Crystal record: Li3HgB4C4 (P2/m)

Li3HgB4C4 was modelled from Li3AgB4C4 (P2/m; itself made from LiBC by substitution) by replacing Ag by Cu, then replacing Cu by Hg.

PBE: plane-wave DFT (GPAW), gave the structure

Computing times, on virtual CPUs of a shared server
Method | k-points | One run
PBE (GPAW) | 6×11×4 | 3.2 min on 2 CPUs
One run is the wall time to compute the 12-atom cell from scratch, at fixed geometry with those k-points, plus any analysis of its bands, orbitals and charges, which differs between methods.

The cell's proportions changed by 29% as it relaxed. A machine-learned potential finds that this structure, once disturbed, distorts and gains at least 84 meV per atom. The density of states is a broadened average over interpolated bands, and can be 20% or more from the value at the Fermi level itself. The formation energy's elemental references include diamond-cubic C.

The crystal is monoclinic, P2/m (No. 10), with a = 4.753 Å, b = 2.758 Å, c = 8.761 Å, β = 90.4°. Its sites are Li 1a (0, 0, 0), 1c (0, 0, 1/2), 1h (1/2, 1/2, 1/2); B 2m (0.330, 0, 0.296), 2n (0.170, 1/2, 0.703); C 2m (0.666, 0, 0.305), 2n (0.165, 1/2, 0.296); Hg 1e (1/2, 1/2, 0).

Formation energy (eV/atom): PBE gives −0.121
Volume per atom (Å³): PBE gives 9.57
Density of states within 0.4 eV of E_F (states/eV per atom): PBE gives 0.19

It has no band gap in PBE. The machine-learned potential MACE-MPA-0 has no result, as it relaxes the crystal to another structure.